Monoclinic Al5GaP2As4 from first principles

This crystal was modelled from In3PAs2 (Immm; itself made from InAs by substitution) by replacing In by Al, then replacing 16.7% of the Al by Ga in an ordered pattern.

The geometry is from r2SCAN (our DFT code, 500 eV cutoff) under symmetry constraints. Values from PBEsol (our DFT code) and the machine-learned potential SevenNet-l3i5 follow a separate relaxation.

Computing times, on virtual CPUs of a shared AMD EPYC server
Method | k-points | One run
r2SCAN (our DFT code) | 9×8×9 | 4 min on 2 CPUs
PBEsol (our DFT code) | 9×8×9 | 4 min on 1 CPU
MGGAC (VASP) | 9×8×9 | not given
HSE06 (our DFT code) | 9×8×9 | 2.6 min on 16 CPUs
SevenNet-l3i5 | n/a | under 1 s on 1 CPU
One run is the wall time to compute the 12-atom cell from scratch, at fixed geometry with those k-points, plus any analysis of its bands, orbitals and charges, which differs between methods.

The formation energy's elemental references include orthorhombic P. The density of states is a broadened average over interpolated bands, and can be 20% or more from the value at the Fermi level itself.

Property | r2SCAN | PBEsol | SevenNet-l3i5
Formation energy (eV/atom) | −0.251 | −0.234 | −0.234
Volume per atom (Å³) | 17.63 | 17.47 | 17.89
Bulk modulus (GPa) | 93 | 93 | 80
Density of states within 0.4 eV of E_F (states/eV per atom) | 0.35 | 0.38 | n/a
Shear modulus (GPa) | 42 | 36 | 27

It has no band gap in r2SCAN, and the states at the Fermi level are mainly As p and P p. It has none in HSE06 either.

At 0 K, SevenNet-l3i5 finds no imaginary vibration at the zone centre. Its r2SCAN energy of mixing from Al3PAs2 and Ga3PAs2 in the Immm structure is +6 meV/atom.

The crystal is monoclinic (C2). Its primitive cell in POSCAR format:
Al5GaP2As4
1.0
3.6537 5.2053 0
3.6482 -5.2015 0
-1.8269 -2.6026 -5.5687
P As Ga Al
2 4 1 5
Direct
0.9986 0.4984 0.0047
0.5062 0.0016 0.0047
0.3342 0.4984 0.662
0.8279 0.0016 0.662
0.1707 0.0028 0.3327
0.662 0.4972 0.3327
0.0931 0.75 0.6862
0.5951 0.25 0.6901
0.4059 0.75 0.3118
0.9081 0.25 0.3163
0.7504 0.75 0.0008
0.2479 0.25 0.9958